Relaxed structures: Ti2Co3Al

Biaxial strain was applied to Ti2Co3Al in the (001) plane. Positive strain is tensile. The atoms and the rest of the lattice relaxed, so that the only stress is the imposed one.

Ti2Co3Al (P4/mmm), spin-polarized, relaxed in LDA (GPAW) (doubtful):
{"group": "P4/mmm", "cell": {"a": 2.893, "c": 8.527}, "sites": [["Al", "1b", 0, 0, 0.5], ["Co", "1c", 0.5, 0.5, 0], ["Co", "2h", 0.5, 0.5, 0.3338], ["Ti", "2g", 0, 0, 0.1717]]}

Ti2Co3Al (P4/mmm), -0.75% biaxial strain in the (001) plane, spin-polarized, relaxed in PBEsol (VASP):
{"group": "P4/mmm", "cell": {"a": 2.884, "c": 8.781}, "sites": [["Al", "1b", 0, 0, 0.5], ["Co", "1c", 0.5, 0.5, 0], ["Co", "2h", 0.5, 0.5, 0.335], ["Ti", "2g", 0, 0, 0.1726]]}

Ti2Co3Al (P4/mmm), -1.5% biaxial strain in the (001) plane, spin-polarized, relaxed in PBEsol (VASP):
{"group": "P4/mmm", "cell": {"a": 2.862, "c": 8.861}, "sites": [["Al", "1b", 0, 0, 0.5], ["Co", "1c", 0.5, 0.5, 0], ["Co", "2h", 0.5, 0.5, 0.3355], ["Ti", "2g", 0, 0, 0.1724]]}

Ti2Co3Al (P4/mmm), -2.25% biaxial strain in the (001) plane, spin-polarized, relaxed in PBEsol (VASP):
{"group": "P4/mmm", "cell": {"a": 2.84, "c": 8.976}, "sites": [["Al", "1b", 0, 0, 0.5], ["Co", "1c", 0.5, 0.5, 0], ["Co", "2h", 0.5, 0.5, 0.3361], ["Ti", "2g", 0, 0, 0.1722]]}

Ti2Co3Al (P4/mmm), -2.25% biaxial strain in the (001) plane, spin-polarized, relaxed in LDA (GPAW) (doubtful):
{"group": "P4/mmm", "cell": {"a": 2.828, "c": 8.868}, "sites": [["Al", "1b", 0, 0, 0.5], ["Co", "1c", 0.5, 0.5, 0], ["Co", "2h", 0.5, 0.5, 0.3358], ["Ti", "2g", 0, 0, 0.1722]]}

Ti2Co3Al (P4/mmm), -2.25% biaxial strain in the (001) plane, other dimensions held, spin-polarized, relaxed in PBEsol (VASP):
{"group": "P4/mmm", "cell": {"a": 2.84, "c": 8.719}, "sites": [["Al", "1b", 0, 0, 0.5], ["Co", "1c", 0.5, 0.5, 0], ["Co", "2h", 0.5, 0.5, 0.3362], ["Ti", "2g", 0, 0, 0.1723]]}
